Relaxed structures: TiCoPt2Al2

In TiCoPt2Al2, one Ti atom in 6 was replaced by Nb, Ta or W. All runs used one cell of 36 atoms, in which the atoms and the lattice relaxed.

TiCoPt2Al2 (Amm2), spin-polarized, relaxed in PBE:
{"group": "Amm2", "cell": {"a": 3.96, "b": 3.884, "c": 11.149}, "sites": [["Al", "2a", 0, 0, 0.4928], ["Al", "2b", 0.5, 0, 0.9891], ["Co", "2a", 0, 0, 0.8423], ["Pt", "2b", 0.5, 0, 0.336], ["Pt", "2b", 0.5, 0, 0.6549], ["Ti", "2a", 0, 0, 0.1849]]}

Nb substituting for Ti in TiCoPt2Al2 (Amm2), 1 in 6, spin-polarized, relaxed in PBE:
{"group": "Imm2", "cell": {"a": 7.954, "b": 11.663, "c": 11.149}, "sites": [["Al", "2a", 0, 0, 0.494], ["Al", "2b", 0, 0.5, 0.9941], ["Al", "4c", 0.2485, 0.5, 0.4877], ["Al", "4d", 0, 0.1671, 0.9915], ["Al", "4d", 0, 0.3328, 0.4928], ["Al", "8e", 0.2497, 0.1666, 0.4897], ["Co", "2a", 0, 0, 0.8446], ["Co", "2b", 0, 0.5, 0.3408], ["Co", "4d", 0, 0.1653, 0.3434], ["Co", "4d", 0, 0.3337, 0.8421], ["Nb", "2a", 0, 0, 0.1789], ["Pt", "4c", 0.2464, 0.5, 0.1554], ["Pt", "4c", 0.2491, 0.5, 0.8379], ["Pt", "8e", 0.2465, 0.3325, 0.6539], ["Pt", "8e", 0.2494, 0.333, 0.336], ["Ti", "2b", 0, 0.5, 0.6855], ["Ti", "4d", 0, 0.1639, 0.6855], ["Ti", "4d", 0, 0.3308, 0.1855]]}

Ta substituting for Ti in TiCoPt2Al2 (Amm2), 1 in 6, spin-polarized, relaxed in PBE:
{"group": "Imm2", "cell": {"a": 7.949, "b": 11.653, "c": 11.167}, "sites": [["Al", "2a", 0, 0, 0.4941], ["Al", "2b", 0, 0.5, 0.9947], ["Al", "4c", 0.249, 0.5, 0.4874], ["Al", "4d", 0, 0.1671, 0.991], ["Al", "4d", 0, 0.333, 0.493], ["Al", "8e", 0.2497, 0.1667, 0.4898], ["Co", "2a", 0, 0, 0.8426], ["Co", "2b", 0, 0.5, 0.3416], ["Co", "4d", 0, 0.1654, 0.3425], ["Co", "4d", 0, 0.3338, 0.8424], ["Pt", "4c", 0.2483, 0.5, 0.1553], ["Pt", "4c", 0.2487, 0.5, 0.8379], ["Pt", "8e", 0.2486, 0.3331, 0.654], ["Pt", "8e", 0.2493, 0.3329, 0.336], ["Ta", "2a", 0, 0, 0.1813], ["Ti", "2b", 0, 0.5, 0.685], ["Ti", "4d", 0, 0.1652, 0.6858], ["Ti", "4d", 0, 0.3322, 0.1853]]}

W substituting for Ti in TiCoPt2Al2 (Amm2), 1 in 6, spin-polarized, relaxed in PBE:
{"group": "Imm2", "cell": {"a": 7.95, "b": 11.634, "c": 11.14}, "sites": [["Al", "2a", 0, 0, 0.4953], ["Al", "2b", 0, 0.5, 0.9934], ["Al", "4c", 0.2489, 0, 0.9893], ["Al", "4d", 0, 0.1647, 0.9933], ["Al", "4d", 0, 0.3329, 0.493], ["Al", "8e", 0.2498, 0.1663, 0.4898], ["Co", "2a", 0, 0, 0.8376], ["Co", "2b", 0, 0.5, 0.3422], ["Co", "4d", 0, 0.1626, 0.3401], ["Co", "4d", 0, 0.3333, 0.8441], ["Pt", "4c", 0.2486, 0, 0.3364], ["Pt", "4c", 0.2494, 0.5, 0.1556], ["Pt", "8e", 0.2495, 0.3325, 0.6533], ["Pt", "8e", 0.25, 0.1669, 0.8372], ["Ti", "2b", 0, 0.5, 0.6867], ["Ti", "4d", 0, 0.167, 0.6852], ["Ti", "4d", 0, 0.334, 0.1861], ["W", "2a", 0, 0, 0.1773]]}
